Relaxed structures: In2HfSiO7

A uniaxial stress strained In2HfSiO7 along [001]. Positive strain is tensile. Indices refer to the conventional cell of the ordered crystal (Cm). The atoms and the rest of the lattice relaxed, so that the only stress is the imposed one.

In2HfSiO7 (Cm), relaxed in HSE06 (VASP):
{"group": "Cm", "cell": {"a": 6.58, "b": 8.847, "c": 5.217, "beta": 101.34}, "sites": [["Hf", "2a", 0.2416, 0.5, 0.5915], ["In", "4b", 0.4997, 0.1956, 0.0103], ["O", "2a", 0.0215, 0, 0.5279], ["O", "2a", 0.1063, 0.5, 0.2172], ["O", "2a", 0.4244, 0, 0.6624], ["O", "4b", 0.232, 0.1533, 0.2297], ["O", "4b", 0.257, 0.3168, 0.806], ["Si", "2a", 0.2289, 0, 0.409]]}

In2HfSiO7 (Cm), -0.8% uniaxial strain along [001], relaxed in HSE06 (VASP):
{"group": "Cm", "cell": {"a": 6.586, "b": 8.883, "c": 5.176, "beta": 101.32}, "sites": [["Hf", "2a", 0.2423, 0.5, 0.5924], ["In", "4b", 0.4991, 0.1954, 0.0099], ["O", "2a", 0.0222, 0, 0.5298], ["O", "2a", 0.1068, 0.5, 0.2164], ["O", "2a", 0.4247, 0, 0.664], ["O", "4b", 0.2319, 0.1529, 0.2292], ["O", "4b", 0.2566, 0.3164, 0.805], ["Si", "2a", 0.229, 0, 0.4093]]}

In2HfSiO7 (Cm), -0.8% uniaxial strain along [001], relaxed in PBEsol (Quantum ESPRESSO):
{"group": "Cm", "cell": {"a": 6.603, "b": 8.812, "c": 5.179, "beta": 100.98}, "sites": [["Hf", "2a", 0.2413, 0.5, 0.5895], ["In", "4b", 0.4981, 0.1966, 0.009], ["O", "2a", 0.0232, 0, 0.5325], ["O", "2a", 0.1061, 0.5, 0.2135], ["O", "2a", 0.4258, 0, 0.6674], ["O", "4b", 0.2341, 0.1555, 0.2318], ["O", "4b", 0.254, 0.3136, 0.8019], ["Si", "2a", 0.2312, 0, 0.4117]]}

In2HfSiO7 (Cm), -0.8% uniaxial strain along [001], relaxed in r2SCAN (VASP):
{"group": "Cm", "cell": {"a": 6.61, "b": 8.859, "c": 5.165, "beta": 101.13}, "sites": [["Hf", "2a", 0.2425, 0.5, 0.5907], ["In", "4b", 0.4979, 0.1958, 0.0086], ["O", "2a", 0.0237, 0, 0.5345], ["O", "2a", 0.109, 0.5, 0.2149], ["O", "2a", 0.4253, 0, 0.6664], ["O", "4b", 0.2327, 0.1534, 0.2312], ["O", "4b", 0.2542, 0.3147, 0.8008], ["Si", "2a", 0.2297, 0, 0.4123]]}

In2HfSiO7 (Cm), +0.8% uniaxial strain along [001], relaxed in HSE06 (VASP):
{"group": "Cm", "cell": {"a": 6.573, "b": 8.81, "c": 5.26, "beta": 101.35}, "sites": [["Hf", "2a", 0.2408, 0.5, 0.5906], ["In", "4b", 0.0002, 0.3042, 0.0109], ["O", "2a", 0.0208, 0, 0.5262], ["O", "2a", 0.106, 0.5, 0.2179], ["O", "2a", 0.4241, 0, 0.6605], ["O", "4b", 0.2322, 0.1537, 0.2302], ["O", "4b", 0.2574, 0.3172, 0.807], ["Si", "2a", 0.2287, 0, 0.4087]]}

In2HfSiO7 (Cm), +0.8% uniaxial strain along [001], relaxed in PBEsol (Quantum ESPRESSO):
{"group": "Cm", "cell": {"a": 6.591, "b": 8.733, "c": 5.262, "beta": 101.0}, "sites": [["Hf", "2a", 0.2399, 0.5, 0.5876], ["In", "4b", 0.4991, 0.197, 0.0098], ["O", "2a", 0.0219, 0, 0.5288], ["O", "2a", 0.1053, 0.5, 0.2151], ["O", "2a", 0.4252, 0, 0.664], ["O", "4b", 0.2345, 0.1566, 0.2329], ["O", "4b", 0.2547, 0.3143, 0.804], ["Si", "2a", 0.231, 0, 0.4111]]}

In2HfSiO7 (Cm), +0.8% uniaxial strain along [001], relaxed in r2SCAN (VASP):
{"group": "Cm", "cell": {"a": 6.599, "b": 8.781, "c": 5.248, "beta": 101.15}, "sites": [["Hf", "2a", 0.2411, 0.5, 0.5887], ["In", "4b", 0.4989, 0.1962, 0.0093], ["O", "2a", 0.0225, 0, 0.531], ["O", "2a", 0.1082, 0.5, 0.2164], ["O", "2a", 0.4247, 0, 0.6632], ["O", "4b", 0.2332, 0.1544, 0.2323], ["O", "4b", 0.2549, 0.3154, 0.8028], ["Si", "2a", 0.2295, 0, 0.4119]]}

In2HfSiO7 (Cm), +1.6% uniaxial strain along [001], relaxed in HSE06 (VASP):
{"group": "Cm", "cell": {"a": 6.566, "b": 8.777, "c": 5.302, "beta": 101.36}, "sites": [["Hf", "2a", 0.2401, 0.5, 0.59], ["In", "4b", 0.0008, 0.304, 0.0115], ["O", "2a", 0.0202, 0, 0.5245], ["O", "2a", 0.1057, 0.5, 0.2187], ["O", "2a", 0.4238, 0, 0.6585], ["O", "4b", 0.2323, 0.1541, 0.2306], ["O", "4b", 0.2577, 0.3175, 0.8079], ["Si", "2a", 0.2286, 0, 0.4083]]}

In2HfSiO7 (Cm), +1.6% uniaxial strain along [001], relaxed in PBEsol (Quantum ESPRESSO):
{"group": "Cm", "cell": {"a": 6.585, "b": 8.696, "c": 5.304, "beta": 101.0}, "sites": [["Hf", "2a", 0.2392, 0.5, 0.5868], ["In", "4b", 0.4996, 0.1972, 0.0102], ["O", "2a", 0.0213, 0, 0.5271], ["O", "2a", 0.105, 0.5, 0.2159], ["O", "2a", 0.4249, 0, 0.6621], ["O", "4b", 0.2347, 0.1571, 0.2334], ["O", "4b", 0.2551, 0.3147, 0.805], ["Si", "2a", 0.2309, 0, 0.4108]]}

In2HfSiO7 (Cm), +1.6% uniaxial strain along [001], relaxed in r2SCAN (VASP):
{"group": "Cm", "cell": {"a": 6.592, "b": 8.745, "c": 5.29, "beta": 101.16}, "sites": [["Hf", "2a", 0.2404, 0.5, 0.5879], ["In", "4b", 0.4994, 0.1964, 0.0098], ["O", "2a", 0.0218, 0, 0.5292], ["O", "2a", 0.1079, 0.5, 0.2171], ["O", "2a", 0.4243, 0, 0.6613], ["O", "4b", 0.2333, 0.1549, 0.2328], ["O", "4b", 0.2553, 0.3157, 0.8038], ["Si", "2a", 0.2294, 0, 0.4115]]}

In2HfSiO7 (Cm), +1.6% uniaxial strain along [001], other dimensions held, relaxed in HSE06 (VASP):
{"group": "Cm", "cell": {"a": 6.583, "b": 8.848, "c": 5.302, "beta": 101.52}, "sites": [["Hf", "2a", 0.2409, 0.5, 0.5916], ["In", "4b", 0.001, 0.3046, 0.0119], ["O", "2a", 0.0198, 0, 0.5232], ["O", "2a", 0.1052, 0.5, 0.2194], ["O", "2a", 0.4237, 0, 0.6574], ["O", "4b", 0.2314, 0.1532, 0.2291], ["O", "4b", 0.2588, 0.3187, 0.8097], ["Si", "2a", 0.2279, 0, 0.4069]]}

In2HfSiO7 (Cm), +1.6% uniaxial strain along [001], other dimensions held, relaxed in PBEsol (Quantum ESPRESSO):
{"group": "Cm", "cell": {"a": 6.601, "b": 8.771, "c": 5.304, "beta": 101.16}, "sites": [["Hf", "2a", 0.2401, 0.5, 0.5886], ["In", "4b", 0.4998, 0.1964, 0.0107], ["O", "2a", 0.0208, 0, 0.5253], ["O", "2a", 0.1044, 0.5, 0.2169], ["O", "2a", 0.4247, 0, 0.6611], ["O", "4b", 0.2338, 0.156, 0.2317], ["O", "4b", 0.2563, 0.316, 0.8071], ["Si", "2a", 0.2302, 0, 0.4091]]}

In2HfSiO7 (Cm), +1.6% uniaxial strain along [001], other dimensions held, relaxed in r2SCAN (VASP):
{"group": "Cm", "cell": {"a": 6.609, "b": 8.82, "c": 5.29, "beta": 101.32}, "sites": [["Hf", "2a", 0.2412, 0.5, 0.5896], ["In", "4b", 0.4996, 0.1957, 0.0102], ["O", "2a", 0.0214, 0, 0.5275], ["O", "2a", 0.1072, 0.5, 0.2181], ["O", "2a", 0.4242, 0, 0.6604], ["O", "4b", 0.2325, 0.1539, 0.2312], ["O", "4b", 0.2565, 0.317, 0.8058], ["Si", "2a", 0.2287, 0, 0.4099]]}
